Relaxed structures: Ni4InSn6

Films of Ni4InSn6 were cut with (001) or (100) faces. Each has the bulk's composition, and bare surfaces. Indices refer to the conventional cell of the ordered crystal (I-42m). The in-plane lattice was held at the bulk's, and all atoms relaxed.

Ni4InSn6 (I-42m), relaxed in PBEsol:
{"group": "I-42m", "cell": {"a": 6.707, "c": 9.369}, "sites": [["In", "2a", 0, 0, 0], ["Ni", "8i", 0.1666, 0.1666, 0.4271], ["Sn", "4c", 0, 0.5, 0], ["Sn", "8i", 0.1705, 0.1705, 0.7164]]}

The (001) surface of Ni4InSn6 (I-42m), 14.1 Å film, relaxed in r2SCAN:
33
Lattice="6.7668 0 0 0 6.7668 0 0 0 26.4235" pbc="T T F"
Sn 5.687 1.08 6.422
Sn 1.08 5.687 6.422
In 3.383 3.383 7.695
Ni 1.022 1.022 8.07
Ni 5.745 5.745 8.07
Sn 3.383 0 8.286
Sn 0 3.383 8.286
Ni 5.593 1.174 9.297
Ni 1.174 5.593 9.297
Sn 1.129 1.129 10.589
Sn 5.638 5.638 10.589
Sn 4.453 2.314 11.143
Sn 2.314 4.453 11.143
Ni 2.223 2.223 12.571
Ni 4.544 4.544 12.571
In 0 0 13.212
Sn 3.383 0 13.212
Sn 0 3.383 13.212
Ni 4.544 2.223 13.853
Ni 2.223 4.544 13.853
Sn 2.314 2.314 15.281
Sn 4.453 4.453 15.281
Sn 5.638 1.129 15.835
Sn 1.129 5.638 15.835
Ni 1.174 1.174 17.126
Ni 5.593 5.593 17.126
Sn 3.383 0 18.137
Sn 0 3.383 18.137
Ni 5.745 1.022 18.353
Ni 1.022 5.745 18.353
In 3.383 3.383 18.728
Sn 1.08 1.08 20.002
Sn 5.687 5.687 20.002

The (001) surface of Ni4InSn6 (I-42m), 14.1 Å film, relaxed in PBEsol:
33
Lattice="6.7068 0 0 0 6.7068 0 0 0 26.4235" pbc="T T F"
Sn 5.637 1.07 6.457
Sn 1.07 5.637 6.457
In 3.353 3.353 7.818
Ni 1.068 1.068 8.067
Ni 5.638 5.638 8.067
Sn 3.353 0 8.312
Sn 0 3.353 8.312
Ni 5.593 1.114 9.304
Ni 1.114 5.593 9.304
Sn 1.154 1.154 10.597
Sn 5.553 5.553 10.597
Sn 4.437 2.27 11.126
Sn 2.27 4.437 11.126
Ni 2.23 2.23 12.574
Ni 4.476 4.476 12.574
In 0 0 13.212
Sn 3.353 0 13.212
Sn 0 3.353 13.212
Ni 4.476 2.23 13.849
Ni 2.23 4.476 13.849
Sn 2.27 2.27 15.298
Sn 4.437 4.437 15.298
Sn 5.553 1.154 15.826
Sn 1.154 5.553 15.826
Ni 1.114 1.114 17.12
Ni 5.593 5.593 17.12
Sn 3.353 0 18.112
Sn 0 3.353 18.112
Ni 5.638 1.068 18.357
Ni 1.068 5.638 18.357
In 3.353 3.353 18.605
Sn 1.07 1.07 19.966
Sn 5.637 5.637 19.966

The (100) surface of Ni4InSn6 (I-42m), 10.1 Å film, relaxed in r2SCAN:
33
Lattice="6.7668 0 0 0 9.37 0 0 0 21.9931" pbc="T T F"
Sn 2.43 2.095 6.489
Sn 4.336 7.275 6.489
Ni 4.443 0.503 6.77
Ni 2.324 8.867 6.77
Sn 0 0 7.295
Sn 0 4.685 7.44
In 3.383 4.685 7.746
Sn 4.596 1.977 8.742
Sn 2.171 7.392 8.742
Ni 2.195 0.722 8.891
Ni 4.572 8.648 8.891
Sn 1.093 2.747 9.798
Ni 5.582 4.015 9.804
Ni 1.185 5.355 9.804
Sn 5.673 6.623 9.798
In 0 0 10.997
Sn 3.383 0 10.997
Sn 3.383 4.685 10.997
Sn 5.673 2.747 12.195
Ni 1.185 4.015 12.19
Ni 5.582 5.355 12.19
Sn 1.093 6.623 12.195
Ni 4.572 0.722 13.102
Ni 2.195 8.648 13.102
Sn 2.171 1.977 13.252
Sn 4.596 7.392 13.252
In 3.383 4.685 14.247
Sn 0 4.685 14.553
Sn 0 0 14.698
Ni 2.324 0.503 15.223
Ni 4.443 8.867 15.223
Sn 4.336 2.095 15.504
Sn 2.43 7.275 15.504

The (100) surface of Ni4InSn6 (I-42m), 10.1 Å film, relaxed in PBEsol:
33
Lattice="6.7068 0 0 0 9.3686 0 0 0 21.9931" pbc="T T F"
Sn 2.337 2.084 6.537
Sn 4.37 7.285 6.537
Ni 4.386 0.55 6.8
Ni 2.321 8.819 6.8
Sn 0 0 7.337
Sn 0 4.684 7.446
In 3.353 4.684 7.769
Sn 4.576 1.999 8.782
Sn 2.131 7.369 8.782
Ni 2.198 0.705 8.883
Ni 4.509 8.664 8.883
Sn 1.11 2.73 9.781
Ni 5.567 4.026 9.848
Ni 1.14 5.342 9.848
Sn 5.597 6.639 9.781
In 0 0 10.997
Sn 3.353 0 10.997
Sn 3.353 4.684 10.997
Ni 1.14 4.026 12.145
Ni 5.567 5.342 12.145
Sn 5.597 2.73 12.212
Sn 1.11 6.639 12.212
Ni 4.509 0.705 13.11
Ni 2.198 8.664 13.11
Sn 2.131 1.999 13.211
Sn 4.576 7.369 13.211
In 3.353 4.684 14.225
Sn 0 4.684 14.547
Sn 0 0 14.656
Ni 2.321 0.55 15.193
Ni 4.386 8.819 15.193
Sn 4.37 2.084 15.456
Sn 2.337 7.285 15.456
